GeBi2Se2Te2 (Pmm2)

This crystal was built from GeSb2Se2Te2 (Pmm2; itself made from GeSb2Te4 by substitution) by replacing Sb by Bi.

GPAW relaxed the cell in PBE, with GPAW's PBE PAW data sets, plane waves to 550 eV, Gaussian smearing of 0.02 eV. That geometry also served for the hybrid HSE06 (VASP). A copy was also relaxed with the machine-learned potential PET-OMAD-S.

Computing times, on virtual CPUs of a shared server
Method | k-points | One run
PBE (GPAW) | 4×4×2 | 1.9 min on 6 CPUs
r2SCAN (VASP) | 4×4×2 | not given
HSE06 (VASP) | 2×3×1 | not given
PET-OMAD-S | n/a | under 1 s on 1 CPU
One run is the wall time to compute the 14-atom cell from scratch, at fixed geometry with those k-points, plus any analysis of its bands, orbitals and charges, which differs between methods.

A machine-learned potential finds that this structure, once disturbed, distorts and gains at least 30 meV per atom. The HSE06 k-mesh misses a band edge, which was reached by a step of 0.48 eV along the PBE bands. Spin-orbit coupling is left out of the properties listed below, though the crystal holds Bi and Te.

Property | PBE | HSE06 | PET-OMAD-S
Band gap (eV) | 0.09 | 0.54 | n/a
Formation energy (eV/atom) | −0.130 | n/a | −0.129
Volume per atom (Å³) | 32.83 | n/a | 30.46

The PBE gap is so narrow that the bands may be crossed or inverted.

At 0 K, PET-OMAD-S finds it unstable, with imaginary vibration at the zone centre (down to 111i cm⁻¹).

Orthorhombic, Pmm2 (No. 25), with a = 5.980 Å, b = 6.133 Å, c = 12.534 Å
Ge 1a (0, 0, 0.9687), 1d (1/2, 1/2, 0.4846)
Se 1b (0, 1/2, 0.0123), 1a (0, 0, 0.7735), 1b (0, 1/2, 0.4845), 1c (1/2, 0, 0.5237)
Bi 1a (0, 0, 0.4871), 1c (1/2, 0, 0.7526), 1d (1/2, 1/2, 0.9783), 1b (0, 1/2, 0.2439)
Te 1a (0, 0, 0.2598), 1d (1/2, 1/2, 0.2719), 1c (1/2, 0, 0.0114), 1d (1/2, 1/2, 0.7477)